Relaxed structures: MoGe2

Films of MoGe2 with (110) faces were cut to different thicknesses. Each has the bulk's composition, and bare surfaces. The in-plane lattice was held at the bulk's, and all atoms relaxed.

The (110) surface of MoGe2 (I4/mmm), 4.7 Å film, relaxed in PBE (GPAW):
6
Lattice="4.7664 0.0004 0 -2.3323 4.0976 0 0 0 15.3603" pbc="T T F"
Ge 1.231 0.701 6.355
Ge 1.203 3.397 6.355
Mo -1.166 2.049 6.805
Mo 0 0 8.555
Ge 2.369 1.349 9.005
Ge 0.065 2.749 9.005

The (110) surface of MoGe2 (I4/mmm), 7.1 Å film, relaxed in PBE (GPAW):
9
Lattice="4.7664 0.0004 0 -2.3323 4.0976 0 0 0 17.7206" pbc="T T F"
Ge 1.139 0.648 6.423
Ge 1.295 3.45 6.423
Mo -1.166 2.049 6.696
Mo 0 0 8.86
Ge 2.402 1.367 8.86
Ge 0.032 2.731 8.86
Mo -1.166 2.049 11.024
Ge 1.139 0.648 11.298
Ge 1.295 3.45 11.298

The (110) surface of MoGe2 (I4/mmm), 9.4 Å film, relaxed in PBE (GPAW):
12
Lattice="4.7664 0.0004 0 -2.3323 4.0976 0 0 0 20.0808" pbc="T T F"
Ge 1.138 0.648 6.44
Ge 1.296 3.45 6.44
Mo -1.166 2.049 6.649
Ge 2.418 1.376 8.84
Ge 0.016 2.722 8.84
Mo 0 0 8.898
Ge 1.182 0.673 11.24
Mo -1.166 2.049 11.183
Ge 1.252 3.425 11.24
Mo 0 0 13.431
Ge 2.462 1.401 13.641
Ge -0.028 2.697 13.641

The (110) surface of MoGe2 (I4/mmm), 11.8 Å film, relaxed in PBE (GPAW):
15
Lattice="4.7664 0.0004 0 -2.3323 4.0976 0 0 0 22.4411" pbc="T T F"
Ge 1.135 0.646 6.441
Ge 1.299 3.452 6.441
Mo -1.166 2.049 6.659
Ge 2.417 1.376 8.837
Ge 0.017 2.722 8.837
Mo 0 0 8.91
Ge 1.173 0.668 11.221
Mo -1.166 2.049 11.221
Ge 1.261 3.43 11.221
Mo 0 0 13.531
Ge 2.417 1.376 13.604
Ge 0.017 2.722 13.604
Mo -1.166 2.049 15.782
Ge 1.135 0.646 16
Ge 1.299 3.452 16
